Relaxed structures: Hf3ZrS7Se

One point defect at a time was put into Hf3ZrS7Se: S vacancy (site 3 of 7); S vacancy (site 4 of 7). The perfect cell has 36 atoms. Its lattice was held, and the atoms relaxed.

A neutral S vacancy (site 3 of 7) in Hf3ZrS7Se (P3m1), 36-atom cell, spin-polarized, relaxed in r2SCAN+D3(BJ):
{"group": "P31m", "cell": {"a": 6.33, "c": 23.631}, "sites": [["Hf", "3c", 0, 0.3333, 0.7517], ["Hf", "3c", 0, 0.3334, 0.5052], ["Hf", "3c", 0, 0.3335, 0.9996], ["S", "1a", 0, 0, 0.0598], ["S", "1a", 0, 0, 0.5644], ["S", "1a", 0, 0, 0.812], ["S", "2b", "1/3", "2/3", 0.0603], ["S", "2b", "1/3", "2/3", 0.3107], ["S", "2b", "1/3", "2/3", 0.5644], ["S", "2b", "1/3", "2/3", 0.812], ["S", "3c", 0, 0.6666, 0.9394], ["S", "3c", 0, 0.6667, 0.6914], ["S", "3c", 0, 0.7019, 0.187], ["Se", "3c", 0, 0.6672, 0.4365], ["Zr", "3c", 0, 0.3871, 0.2425]]}

A neutral S vacancy (site 3 of 7) in Hf3ZrS7Se (P3m1), 36-atom cell, spin-polarized, relaxed in rVV10:
{"group": "P31m", "cell": {"a": 6.396, "c": 23.568}, "sites": [["Hf", "3c", 0, 0.3333, 0.7517], ["Hf", "3c", 0, 0.3335, 0.5056], ["Hf", "3c", 0, 0.3336, 0.9995], ["S", "1a", 0, 0, 0.0607], ["S", "1a", 0, 0, 0.5655], ["S", "1a", 0, 0, 0.813], ["S", "2b", "1/3", "2/3", 0.0612], ["S", "2b", "1/3", "2/3", 0.3116], ["S", "2b", "1/3", "2/3", 0.5655], ["S", "2b", "1/3", "2/3", 0.813], ["S", "3c", 0, 0.6666, 0.9383], ["S", "3c", 0, 0.6667, 0.6904], ["S", "3c", 0, 0.7011, 0.1862], ["Se", "3c", 0, 0.6675, 0.4351], ["Zr", "3c", 0, 0.3862, 0.2429]]}

A neutral S vacancy (site 4 of 7) in Hf3ZrS7Se (P3m1), 36-atom cell, relaxed in r2SCAN+D3(BJ):
{"group": "P31m", "cell": {"a": 6.33, "c": 23.631}, "sites": [["Hf", "3c", 0, 0.6128, 0.7557], ["Hf", "3c", 0, 0.6665, 0.9989], ["Hf", "3c", 0, 0.6666, 0.5051], ["S", "1a", 0, 0, 0.1856], ["S", "1a", 0, 0, 0.9385], ["S", "2b", "1/3", "2/3", 0.1856], ["S", "2b", "1/3", "2/3", 0.6894], ["S", "2b", "1/3", "2/3", 0.9381], ["S", "3c", 0, 0.2974, 0.8105], ["S", "3c", 0, 0.3328, 0.5649], ["S", "3c", 0, 0.3333, 0.3085], ["S", "3c", 0, 0.3334, 0.0589], ["Se", "1a", 0, 0, 0.4369], ["Se", "2b", "1/3", "2/3", 0.4369], ["Zr", "3c", 0, 0.6667, 0.247]]}

A neutral S vacancy (site 4 of 7) in Hf3ZrS7Se (P3m1), 36-atom cell, relaxed in rVV10:
{"group": "P31m", "cell": {"a": 6.396, "c": 23.568}, "sites": [["Hf", "3c", 0, 0.6137, 0.7556], ["Hf", "3c", 0, 0.6665, 0.9987], ["Hf", "3c", 0, 0.6666, 0.5057], ["S", "1a", 0, 0, 0.1847], ["S", "1a", 0, 0, 0.9373], ["S", "2b", "1/3", "2/3", 0.1847], ["S", "2b", "1/3", "2/3", 0.6883], ["S", "2b", "1/3", "2/3", 0.9368], ["S", "3c", 0, 0.2985, 0.8115], ["S", "3c", 0, 0.3327, 0.5663], ["S", "3c", 0, 0.3333, 0.3093], ["S", "3c", 0, 0.3334, 0.0597], ["Se", "1a", 0, 0, 0.4357], ["Se", "2b", "1/3", "2/3", 0.4357], ["Zr", "3c", 0, 0.6667, 0.2469]]}
